Relaxed structures: Al2AsSb

In Al2AsSb, every Sb atom was replaced by P or Bi. Each began in the structure of Al2AsSb, and the atoms and the lattice relaxed within its symmetry.

Al2AsBi (P3m1), held on the lattice of Al2AsSb, relaxed in PBE (VASP):
{"group": "P3m1", "cell": {"a": 4.219, "c": 6.954}, "sites": [["Al", "1a", 0, 0, 0.5233], ["Al", "1c", "2/3", "1/3", 0.9777], ["As", "1a", 0, 0, 0.8777], ["Bi", "1c", "2/3", "1/3", 0.3693]]}
